Relaxed structures: Cs2SnCl6

Films of Cs2SnCl6 with (10-10) faces were cut to different thicknesses. Each has the bulk's composition, and bare surfaces. Indices refer to the conventional cell of the ordered crystal (P-3m1). The in-plane lattice was held at the bulk's, and all atoms relaxed.

Cs2SnCl6 (P-3m1), relaxed in r2SCAN+SOC:
{"group": "P-3m1", "cell": {"a": 7.298, "c": 6.142}, "sites": [["Cl", "6i", 0.1604, 0.3208, 0.7745], ["Cs", "2d", "1/3", "2/3", 0.2618], ["Sn", "1a", 0, 0, 0]]}

The (10-10) surface of Cs2SnCl6 (P-3m1), 6.2 Å film, relaxed in HSE06:
9
Lattice="7.379 0 0 0 6.3879 0 0 0 17.1603" pbc="T T F"
Cl 3.69 4.812 6.739
Cs 0 4.656 6.801
Cl 1.915 1.28 7.432
Cl 5.464 1.28 7.432
Sn 3.69 0 8.58
Cl 1.915 5.108 9.728
Cl 5.464 5.108 9.728
Cl 3.69 1.576 10.422
Cs 0 1.732 10.36

The (10-10) surface of Cs2SnCl6 (P-3m1), 6.2 Å film, relaxed in PBEsol:
9
Lattice="7.2061 0 0 0 6.1256 0 0 0 17.1603" pbc="T T F"
Cl 3.603 4.554 6.734
Cs 0 4.433 6.823
Cl 1.822 1.276 7.429
Cl 5.385 1.276 7.429
Sn 3.603 0 8.58
Cl 1.822 4.85 9.731
Cl 5.385 4.85 9.731
Cs 0 1.693 10.337
Cl 3.603 1.572 10.426

The (10-10) surface of Cs2SnCl6 (P-3m1), 6.2 Å film, relaxed in r2SCAN:
9
Lattice="7.3013 0 0 0 6.1465 0 0 0 17.1603" pbc="T T F"
Cl 3.651 4.564 6.743
Cs 0 4.408 6.784
Cl 1.869 1.275 7.423
Cl 5.433 1.275 7.423
Sn 3.651 0 8.58
Cl 1.869 4.872 9.738
Cl 5.433 4.872 9.738
Cl 3.651 1.583 10.418
Cs 0 1.739 10.376

The (10-10) surface of Cs2SnCl6 (P-3m1), 6.2 Å film, relaxed in r2SCAN+SOC:
9
Lattice="7.2989 0 0 0 6.1394 0 0 0 17.1603" pbc="T T F"
Cl 3.649 4.563 6.737
Cs 0 4.405 6.78
Cl 1.868 1.278 7.427
Cl 5.431 1.278 7.427
Sn 3.649 0 8.58
Cl 1.868 4.861 9.734
Cl 5.431 4.861 9.734
Cl 3.649 1.576 10.423
Cs 0 1.734 10.38

The (10-10) surface of Cs2SnCl6 (P-3m1), 12.5 Å film, relaxed in HSE06:
18
Lattice="7.379 0 0 0 6.3879 0 0 0 23.4008" pbc="T T F"
Cl 3.69 4.829 6.538
Cs 0 4.537 6.726
Cl 1.897 1.249 7.41
Cl 5.482 1.249 7.41
Sn 3.69 6.332 8.438
Cl 1.957 4.971 9.571
Cl 5.422 4.971 9.571
Cl 3.69 1.402 10.402
Cs 0 1.51 10.627
Cs 3.69 4.878 12.774
Cl 0 4.986 12.999
Cl 1.732 1.417 13.829
Cl 5.647 1.417 13.829
Sn 0 0.056 14.962
Cl 1.793 5.139 15.991
Cl 5.586 5.139 15.991
Cs 3.69 1.851 16.675
Cl 0 1.559 16.863

The (10-10) surface of Cs2SnCl6 (P-3m1), 12.5 Å film, relaxed in PBEsol:
18
Lattice="7.2061 0 0 0 6.1256 0 0 0 23.4008" pbc="T T F"
Cl 3.603 4.538 6.619
Cs 0 4.327 6.822
Cl 1.803 1.219 7.487
Cl 5.403 1.219 7.487
Sn 3.603 6.042 8.522
Cl 1.863 4.691 9.661
Cl 5.343 4.691 9.661
Cl 3.603 1.374 10.489
Cs 0 1.486 10.638
Cs 3.603 4.64 12.763
Cl 0 4.752 12.912
Cl 1.74 1.434 13.74
Cl 5.466 1.434 13.74
Sn 0 0.084 14.879
Cl 1.8 4.907 15.914
Cl 5.406 4.907 15.914
Cs 3.603 1.799 16.579
Cl 0 1.588 16.782

The (10-10) surface of Cs2SnCl6 (P-3m1), 12.5 Å film, relaxed in r2SCAN:
18
Lattice="7.3013 0 0 0 6.1465 0 0 0 23.4008" pbc="T T F"
Cl 3.651 4.566 6.578
Cs 0 4.322 6.732
Cl 1.856 1.232 7.451
Cl 5.445 1.232 7.451
Sn 3.651 6.065 8.488
Cl 1.904 4.711 9.617
Cl 5.397 4.711 9.617
Cl 3.651 1.375 10.46
Cs 0 1.548 10.628
Cs 3.651 4.599 12.773
Cl 0 4.771 12.94
Cl 1.746 1.435 13.784
Cl 5.555 1.435 13.784
Sn 0 0.082 14.913
Cl 1.794 4.914 15.95
Cl 5.507 4.914 15.95
Cs 3.651 1.824 16.669
Cl 0 1.581 16.822

The (10-10) surface of Cs2SnCl6 (P-3m1), 12.5 Å film, relaxed in r2SCAN+SOC:
18
Lattice="7.2989 0 0 0 6.1394 0 0 0 23.4008" pbc="T T F"
Cl 3.649 4.566 6.576
Cs 0 4.323 6.729
Cl 1.856 1.238 7.452
Cl 5.443 1.238 7.452
Sn 3.649 6.062 8.488
Cl 1.904 4.708 9.615
Cl 5.395 4.708 9.615
Cl 3.649 1.377 10.462
Cs 0 1.55 10.63
Cs 3.649 4.589 12.771
Cl 0 4.762 12.939
Cl 1.746 1.432 13.786
Cl 5.553 1.432 13.786
Sn 0 0.077 14.913
Cl 1.794 4.901 15.949
Cl 5.505 4.901 15.949
Cs 3.649 1.816 16.672
Cl 0 1.573 16.825

The (10-10) surface of Cs2SnCl6 (P-3m1), 18.7 Å film, relaxed in HSE06:
27
Lattice="7.379 0 0 0 6.3879 0 0 0 29.6413" pbc="T T F"
Cl 3.69 4.872 6.46
Cs 0 4.568 6.655
Cl 1.897 1.287 7.353
Cl 5.482 1.287 7.353
Sn 3.69 6.362 8.372
Cl 1.959 4.995 9.494
Cl 5.42 4.995 9.494
Cl 3.69 1.419 10.349
Cs 0 1.54 10.563
Cs 3.69 4.81 12.695
Cl 0 4.982 12.82
Cl 1.748 1.378 13.798
Cl 5.631 1.378 13.798
Sn 0 0 14.821
Cl 1.748 5.01 15.843
Cl 5.631 5.01 15.843
Cl 0 1.406 16.821
Cs 3.69 1.578 16.946
Cs 0 4.848 19.078
Cl 3.69 4.969 19.293
Cl 1.959 1.393 20.147
Cl 5.42 1.393 20.147
Sn 3.69 0.026 21.27
Cl 1.897 5.101 22.289
Cl 5.482 5.101 22.289
Cs 0 1.819 22.987
Cl 3.69 1.516 23.182

The (10-10) surface of Cs2SnCl6 (P-3m1), 18.7 Å film, relaxed in PBEsol:
27
Lattice="7.2061 0 0 0 6.1256 0 0 0 29.6413" pbc="T T F"
Cl 3.603 4.591 6.604
Cs 0 4.369 6.815
Cl 1.803 1.263 7.502
Cl 5.403 1.263 7.502
Sn 3.603 6.076 8.523
Cl 1.865 4.716 9.648
Cl 5.341 4.716 9.648
Cl 3.603 1.388 10.509
Cs 0 1.505 10.656
Cs 3.603 4.575 12.75
Cl 0 4.722 12.814
Cl 1.756 1.372 13.791
Cl 5.45 1.372 13.791
Sn 0 0 14.821
Cl 1.756 4.754 15.85
Cl 5.45 4.754 15.85
Cl 0 1.403 16.827
Cs 3.603 1.551 16.891
Cs 0 4.62 18.986
Cl 3.603 4.738 19.132
Cl 1.865 1.41 19.993
Cl 5.341 1.41 19.993
Sn 3.603 0.049 21.118
Cl 1.803 4.863 22.139
Cl 5.403 4.863 22.139
Cs 0 1.756 22.826
Cl 3.603 1.535 23.037

The (10-10) surface of Cs2SnCl6 (P-3m1), 18.7 Å film, relaxed in r2SCAN:
27
Lattice="7.3013 0 0 0 6.1465 0 0 0 29.6413" pbc="T T F"
Cl 3.651 4.618 6.524
Cs 0 4.364 6.687
Cl 1.857 1.275 7.43
Cl 5.444 1.275 7.43
Sn 3.651 6.096 8.452
Cl 1.907 4.731 9.565
Cl 5.395 4.731 9.565
Cl 3.651 1.384 10.445
Cs 0 1.561 10.604
Cs 3.651 4.533 12.725
Cl 0 4.741 12.811
Cl 1.758 1.375 13.792
Cl 5.543 1.375 13.792
Sn 0 0 14.821
Cl 1.758 4.771 15.849
Cl 5.543 4.771 15.849
Cl 0 1.406 16.83
Cs 3.651 1.613 16.916
Cs 0 4.586 19.037
Cl 3.651 4.762 19.197
Cl 1.907 1.416 20.076
Cl 5.395 1.416 20.076
Sn 3.651 0.051 21.189
Cl 1.857 4.871 22.211
Cl 5.444 4.871 22.211
Cs 0 1.782 22.955
Cl 3.651 1.528 23.118

The (10-10) surface of Cs2SnCl6 (P-3m1), 18.7 Å film, relaxed in r2SCAN+SOC:
27
Lattice="7.2989 0 0 0 6.1394 0 0 0 29.6413" pbc="T T F"
Cl 3.649 4.612 6.518
Cs 0 4.358 6.68
Cl 1.856 1.274 7.426
Cl 5.443 1.274 7.426
Sn 3.649 6.088 8.448
Cl 1.906 4.723 9.56
Cl 5.393 4.723 9.56
Cl 3.649 1.382 10.441
Cs 0 1.56 10.603
Cs 3.649 4.526 12.722
Cl 0 4.734 12.811
Cl 1.758 1.375 13.792
Cl 5.541 1.375 13.792
Sn 0 0 14.821
Cl 1.758 4.764 15.849
Cl 5.541 4.764 15.849
Cl 0 1.405 16.83
Cs 3.649 1.613 16.919
Cs 0 4.579 19.039
Cl 3.649 4.758 19.2
Cl 1.906 1.417 20.081
Cl 5.393 1.417 20.081
Sn 3.649 0.052 21.194
Cl 1.856 4.865 22.215
Cl 5.443 4.865 22.215
Cs 0 1.781 22.962
Cl 3.649 1.528 23.123
